Relaxed structures: GaB4P4Sb

In GaB4P4Sb, every Ga atom was replaced by Al or In. Each began in the structure of GaB4P4Sb, and the atoms and the lattice relaxed within its symmetry.

GaB4P4Sb (I-4), relaxed in vdW-DF-cx (SIESTA):
{"group": "I-4", "cell": {"a": 7.7, "c": 4.913}, "sites": [["B", "8g", 0.1085, 0.7097, 0.0327], ["Ga", "2b", 0, 0, 0.5], ["P", "8g", 0.1109, 0.2133, 0.2136], ["Sb", "2d", 0, 0.5, 0.75]]}

AlB4P4Sb (I-4), relaxed in PBEsol (our DFT code):
{"group": "I-4", "cell": {"a": 7.632, "c": 4.88}, "sites": [["Al", "2b", 0, 0, 0.5], ["B", "8g", 0.1091, 0.7095, 0.0341], ["P", "8g", 0.112, 0.2142, 0.211], ["Sb", "2d", 0, 0.5, 0.75]]}

AlB4P4Sb (I-4), relaxed in vdW-DF-cx (SIESTA):
{"group": "I-4", "cell": {"a": 7.716, "c": 4.929}, "sites": [["Al", "2b", 0, 0, 0.5], ["B", "8g", 0.1087, 0.7093, 0.0332], ["P", "8g", 0.1115, 0.2134, 0.2126], ["Sb", "2d", 0, 0.5, 0.75]]}

InB4P4Sb (I-4), relaxed in PBEsol (our DFT code):
{"group": "I-4", "cell": {"a": 7.72, "c": 4.966}, "sites": [["B", "8g", 0.1094, 0.7067, 0.0349], ["In", "2b", 0, 0, 0.5], ["P", "8g", 0.1156, 0.2227, 0.1967], ["Sb", "2d", 0, 0.5, 0.75]]}

InB4P4Sb (I-4), relaxed in vdW-DF-cx (SIESTA):
{"group": "I-4", "cell": {"a": 7.806, "c": 5.02}, "sites": [["B", "8g", 0.109, 0.7064, 0.0342], ["In", "2b", 0, 0, 0.5], ["P", "8g", 0.1152, 0.2221, 0.1977], ["Sb", "2d", 0, 0.5, 0.75]]}

InB4P4Sb (I-4), held on the lattice of GaB4P4Sb, relaxed in r2SCAN (our DFT code):
{"group": "I-4", "cell": {"a": 7.651, "c": 4.878}, "sites": [["B", "8g", 0.1092, 0.7067, 0.0345], ["In", "2b", 0, 0, 0.5], ["P", "8g", 0.1157, 0.2225, 0.197], ["Sb", "2d", 0, 0.5, 0.75]]}

InB4P4Sb (I-4), held on the lattice of GaB4P4Sb, relaxed in PBEsol (our DFT code):
{"group": "I-4", "cell": {"a": 7.615, "c": 4.859}, "sites": [["B", "8g", 0.1094, 0.7066, 0.035], ["In", "2b", 0, 0, 0.5], ["P", "8g", 0.1161, 0.2231, 0.1956], ["Sb", "2d", 0, 0.5, 0.75]]}

InB4P4Sb (I-4), held on the lattice of GaB4P4Sb, relaxed in vdW-DF-cx (SIESTA):
{"group": "I-4", "cell": {"a": 7.7, "c": 4.913}, "sites": [["B", "8g", 0.1091, 0.7063, 0.0344], ["In", "2b", 0, 0, 0.5], ["P", "8g", 0.1156, 0.2225, 0.1966], ["Sb", "2d", 0, 0.5, 0.75]]}
